Relaxed structures: K2Cd2STe2

In K2Cd2STe2, a fraction x of the Te atoms was replaced by Se. Every composition used one cell of 7 atoms with 2 of these sites, and the atoms and the lattice relaxed.

K2Cd2STe2 (C2/m), relaxed in PBEsol (VASP):
{"group": "C2/m", "cell": {"a": 14.554, "b": 4.51, "c": 8.204, "beta": 122.27}, "sites": [["Cd", "4i", 0.1898, 0, 0.0771], ["K", "4i", 0.0579, 0.5, 0.3013], ["S", "2a", 0, 0, 0], ["Te", "4i", 0.182, 0, 0.7147]]}

K2Cd2STe2 (C2/m), relaxed in OFR2 (VASP):
{"group": "C2/m", "cell": {"a": 14.505, "b": 4.503, "c": 8.123, "beta": 121.91}, "sites": [["Cd", "4i", 0.1903, 0, 0.0791], ["K", "4i", 0.0573, 0.5, 0.3032], ["S", "2a", 0, 0, 0], ["Te", "4i", 0.1819, 0, 0.7116]]}

K2Cd2STeSe (Cm), relaxed in OFR2 (VASP):
{"group": "Cm", "cell": {"a": 14.388, "b": 4.404, "c": 7.981, "beta": 122.45}, "sites": [["Cd", "2a", 0.1943, 0, 0.0934], ["Cd", "2a", 0.3124, 0.5, 0.9385], ["K", "2a", 0.0659, 0.5, 0.307], ["K", "2a", 0.4368, 0, 0.6739], ["S", "2a", 0.4983, 0.5, 0.9915], ["Se", "2a", 0.3123, 0.5, 0.2816], ["Te", "2a", 0.18, 0, 0.7142]]}

K2Cd2SSe2 (C2/m), relaxed in PBEsol (VASP):
{"group": "C2/m", "cell": {"a": 14.33, "b": 4.292, "c": 7.917, "beta": 123.17}, "sites": [["Cd", "4i", 0.1922, 0, 0.0786], ["K", "4i", 0.0666, 0.5, 0.3266], ["S", "2a", 0, 0, 0], ["Se", "4i", 0.184, 0, 0.7241]]}

K2Cd2SSe2 (C2/m), relaxed in OFR2 (VASP):
{"group": "C2/m", "cell": {"a": 14.27, "b": 4.273, "c": 7.898, "beta": 123.29}, "sites": [["Cd", "4i", 0.1938, 0, 0.0828], ["K", "4i", 0.062, 0.5, 0.3264], ["S", "2a", 0, 0, 0], ["Se", "4i", 0.1803, 0, 0.7209]]}
